Relaxed structures: VTa2NbN4

Hydrostatic pressure was applied to VTa2NbN4. The atoms and the lattice relaxed at each pressure.

VTa2NbN4 (P3m1), unstable to distortion according to a learned potential, relaxed in r2SCAN (our DFT code):
{"group": "P3m1", "cell": {"a": 3.119, "c": 11.762}, "sites": [["N", "1b", "1/3", "2/3", 0.1617], ["N", "1b", "1/3", "2/3", 0.681], ["N", "1c", "2/3", "1/3", 0.4252], ["N", "1c", "2/3", "1/3", 0.948], ["Nb", "1c", "2/3", "1/3", 0.2565], ["Ta", "1b", "1/3", "2/3", 0.5148], ["Ta", "1c", "2/3", "1/3", 0.7773], ["V", "1b", "1/3", "2/3", 0.0054]]}

VTa2NbN4 (P3m1), unstable to distortion according to a learned potential, relaxed in LDA (VASP):
{"group": "P3m1", "cell": {"a": 3.087, "c": 11.651}, "sites": [["N", "1b", "1/3", "2/3", 0.1633], ["N", "1b", "1/3", "2/3", 0.6827], ["N", "1c", "2/3", "1/3", 0.4245], ["N", "1c", "2/3", "1/3", 0.9467], ["Nb", "1c", "2/3", "1/3", 0.2557], ["Ta", "1b", "1/3", "2/3", 0.5146], ["Ta", "1c", "2/3", "1/3", 0.7759], ["V", "1b", "1/3", "2/3", 0.0065]]}

VTa2NbN4 (P3m1), at 1.5 GPa, relaxed in r2SCAN (our DFT code):
{"group": "P3m1", "cell": {"a": 3.111, "c": 11.753}, "sites": [["N", "1b", "1/3", "2/3", 0.1616], ["N", "1b", "1/3", "2/3", 0.681], ["N", "1c", "2/3", "1/3", 0.4251], ["N", "1c", "2/3", "1/3", 0.948], ["Nb", "1c", "2/3", "1/3", 0.2566], ["Ta", "1b", "1/3", "2/3", 0.5149], ["Ta", "1c", "2/3", "1/3", 0.7774], ["V", "1b", "1/3", "2/3", 0.0054]]}

VTa2NbN4 (P3m1), at 1.5 GPa, relaxed in PBE (Quantum ESPRESSO):
{"group": "P3m1", "cell": {"a": 3.124, "c": 11.799}, "sites": [["N", "1b", "1/3", "2/3", 0.1627], ["N", "1b", "1/3", "2/3", 0.6816], ["N", "1c", "2/3", "1/3", 0.4251], ["N", "1c", "2/3", "1/3", 0.9464], ["Nb", "1c", "2/3", "1/3", 0.2565], ["Ta", "1b", "1/3", "2/3", 0.5149], ["Ta", "1c", "2/3", "1/3", 0.7764], ["V", "1b", "1/3", "2/3", 0.0063]]}

VTa2NbN4 (P3m1), at 3 GPa, relaxed in r2SCAN (our DFT code):
{"group": "P3m1", "cell": {"a": 3.103, "c": 11.744}, "sites": [["N", "1b", "1/3", "2/3", 0.1615], ["N", "1b", "1/3", "2/3", 0.6811], ["N", "1c", "2/3", "1/3", 0.4249], ["N", "1c", "2/3", "1/3", 0.9479], ["Nb", "1c", "2/3", "1/3", 0.2566], ["Ta", "1b", "1/3", "2/3", 0.515], ["Ta", "1c", "2/3", "1/3", 0.7775], ["V", "1b", "1/3", "2/3", 0.0055]]}

VTa2NbN4 (P3m1), at 3 GPa, relaxed in PBE (Quantum ESPRESSO):
{"group": "P3m1", "cell": {"a": 3.115, "c": 11.791}, "sites": [["N", "1b", "1/3", "2/3", 0.1626], ["N", "1b", "1/3", "2/3", 0.6816], ["N", "1c", "2/3", "1/3", 0.425], ["N", "1c", "2/3", "1/3", 0.9463], ["Nb", "1c", "2/3", "1/3", 0.2565], ["Ta", "1b", "1/3", "2/3", 0.515], ["Ta", "1c", "2/3", "1/3", 0.7765], ["V", "1b", "1/3", "2/3", 0.0064]]}

VTa2NbN4 (P3m1), at 4.5 GPa, relaxed in r2SCAN (our DFT code):
{"group": "P3m1", "cell": {"a": 3.095, "c": 11.735}, "sites": [["N", "1b", "1/3", "2/3", 0.1614], ["N", "1b", "1/3", "2/3", 0.6811], ["N", "1c", "2/3", "1/3", 0.4247], ["N", "1c", "2/3", "1/3", 0.9479], ["Nb", "1c", "2/3", "1/3", 0.2566], ["Ta", "1b", "1/3", "2/3", 0.5151], ["Ta", "1c", "2/3", "1/3", 0.7775], ["V", "1b", "1/3", "2/3", 0.0056]]}

VTa2NbN4 (P3m1), at 4.5 GPa, relaxed in PBE (Quantum ESPRESSO):
{"group": "P3m1", "cell": {"a": 3.107, "c": 11.783}, "sites": [["N", "1b", "1/3", "2/3", 0.1625], ["N", "1b", "1/3", "2/3", 0.6816], ["N", "1c", "2/3", "1/3", 0.4248], ["N", "1c", "2/3", "1/3", 0.9463], ["Nb", "1c", "2/3", "1/3", 0.2566], ["Ta", "1b", "1/3", "2/3", 0.5151], ["Ta", "1c", "2/3", "1/3", 0.7766], ["V", "1b", "1/3", "2/3", 0.0065]]}

VTa2NbN4 (P3m1), at 6 GPa, relaxed in r2SCAN (our DFT code):
{"group": "P3m1", "cell": {"a": 3.087, "c": 11.727}, "sites": [["N", "1b", "1/3", "2/3", 0.1613], ["N", "1b", "1/3", "2/3", 0.6811], ["N", "1c", "2/3", "1/3", 0.4246], ["N", "1c", "2/3", "1/3", 0.9479], ["Nb", "1c", "2/3", "1/3", 0.2566], ["Ta", "1b", "1/3", "2/3", 0.5152], ["Ta", "1c", "2/3", "1/3", 0.7776], ["V", "1b", "1/3", "2/3", 0.0057]]}

VTa2NbN4 (P3m1), at 6 GPa, relaxed in PBE (Quantum ESPRESSO):
{"group": "P3m1", "cell": {"a": 3.098, "c": 11.775}, "sites": [["N", "1b", "1/3", "2/3", 0.1624], ["N", "1b", "1/3", "2/3", 0.6816], ["N", "1c", "2/3", "1/3", 0.4247], ["N", "1c", "2/3", "1/3", 0.9463], ["Nb", "1c", "2/3", "1/3", 0.2566], ["Ta", "1b", "1/3", "2/3", 0.5152], ["Ta", "1c", "2/3", "1/3", 0.7767], ["V", "1b", "1/3", "2/3", 0.0066]]}

VTa2NbN4 (P3m1), at 6 GPa, relaxed in LDA (VASP):
{"group": "P3m1", "cell": {"a": 3.056, "c": 11.626}, "sites": [["N", "1b", "1/3", "2/3", 0.1628], ["N", "1b", "1/3", "2/3", 0.6826], ["N", "1c", "2/3", "1/3", 0.4239], ["N", "1c", "2/3", "1/3", 0.9467], ["Nb", "1c", "2/3", "1/3", 0.2558], ["Ta", "1b", "1/3", "2/3", 0.5151], ["Ta", "1c", "2/3", "1/3", 0.7763], ["V", "1b", "1/3", "2/3", 0.0068]]}
